Crystal record: Sn3VS8 (Pmm2)

Sn3VS8 was built from W3VS8 (Pmm2; itself made from WS2 by substitution) by replacing W by Sn.

Method
The geometry is from PBE+D3(BJ) (our DFT code, 420 eV cutoff) under symmetry constraints. Single-point runs followed with r2SCAN (our DFT code) and LDA (VASP).

Computing times, on virtual CPUs of a shared Intel Xeon (Granite Rapids) server
Method | k-points | One run
PBE+D3(BJ) (our DFT code) | 10×3×6 | 2 min on 6 CPUs
LDA (VASP) | 10×3×6 | not given
r2SCAN (our DFT code) | 10×3×6 | 2.5 min on 4 CPUs
One run is the wall time to compute the 12-atom cell from scratch, at fixed geometry with those k-points, plus any analysis of its bands, orbitals and charges, which differs between methods.

A machine-learned potential finds that this structure, once disturbed, distorts and gains at least 137 meV per atom. The density of states is a broadened average over interpolated bands, and can be 20% or more from the value at the Fermi level itself. The formation energy's elemental references include the S8 molecule. Bulk Sn3VS8 was computed with parallel spins. At its relaxed geometry under PBE+D3(BJ), the lower of two antiparallel starts ends within 15 meV per magnetic atom, so the true order is left open.

Properties
Property | PBE+D3(BJ) | r2SCAN | LDA
Formation energy (eV/atom) | −0.376 | n/a | n/a
Spin moment per atom (μB) | 0.07 | 0.10 | 0.00
Volume per atom (Å³) | 20.46 | n/a | n/a
Density of states within 0.4 eV of E_F (states/eV per atom) | 0.36 | 0.28 | 0.44

It has no band gap in PBE+D3(BJ), and the states at the Fermi level are mainly S p and V d.

Structure
{"space_group": "Pmm2 (No. 25)", "abc_angstrom": [3.506, 11.358, 6.165], "angles": [90, 90, 90], "sites": [["S", "2h", 0.5, 0.3653, 0.1347], ["S", "2h", 0.5, 0.1425, 0.8322], ["S", "2g", 0, 0.3727, 0.7005], ["S", "2g", 0, 0.1433, 0.3323], ["V", "1d", 0.5, 0.5, 0.8386], ["Sn", "1c", 0.5, 0, 0.1656], ["Sn", "1a", 0, 0, 0.6633], ["Sn", "1b", 0, 0.5, 0.3332]]}